Hf2Mo3SiCN3 (Imm2)

Hf2Mo3SiCN3 was derived from Hf2Zr3C2N3 (Immm; itself made from ZrN by substitution) by replacing 50% of the C by Si in an ordered pattern, then replacing Zr by Mo.

VASP relaxed the cell in PBEsol, with PBE PAW potentials (C, N, Si, Mo_sv, Hf_pv), a 520 eV cutoff, Gaussian smearing of 0.1 eV. A copy was also relaxed with the machine-learned potential PET-MAD-S 1.6.

Computing times, on virtual CPUs of a shared server
Method | k-points | One run
PBEsol (VASP) | 9×9×9 | 2.9 min on 4 CPUs
PET-MAD-S 1.6 | n/a | under 1 s on 1 CPU
One run is the wall time to compute the 10-atom cell from scratch, at fixed geometry with those k-points, plus any analysis of its bands, orbitals and charges, which differs between methods.

An atom moved by 0.9 Å as the cell relaxed, so its bonds may not be those that it was built with. A machine-learned potential finds that this structure, once disturbed, distorts and gains at least 135 meV per atom. The density of states is a broadened average over interpolated bands, and can be 20% or more from the value at the Fermi level itself. The formation energy's elemental references include diamond-cubic C.

The crystal is orthorhombic (Imm2). Its primitive cell in fractional coordinates:
a, b, c = 3.084, 4.356, 9.643 Å; α, β, γ = 103.05°, 99.2°, 90°
Si 0.0868 0.0868 0.1736
C 0.8914 0.8914 0.7828
N 0.3043 0.3043 0.6087
N 0.7209 0.7209 0.4419
N 0.4697 0.4697 0.9393
Mo 0.1443 0.6443 0.2887
Mo 0.8967 0.3967 0.7934
Mo 0.4673 0.9673 0.9345
Hf 0.7138 0.2138 0.4277
Hf 0.3048 0.8048 0.6095

Method | Formation energy (eV/atom) | Volume per atom (Å³) | Density of states at E_F (states/eV per atom)
PBEsol | −0.693 | 12.45 | 0.37
PET-MAD-S 1.6 | −0.628 | 12.90 | n/a

It has no band gap in PBEsol, and the states at the Fermi level are mainly Mo d.

At 0 K, PET-MAD-S 1.6 finds it unstable, with imaginary vibration at the zone centre (down to 77i cm⁻¹).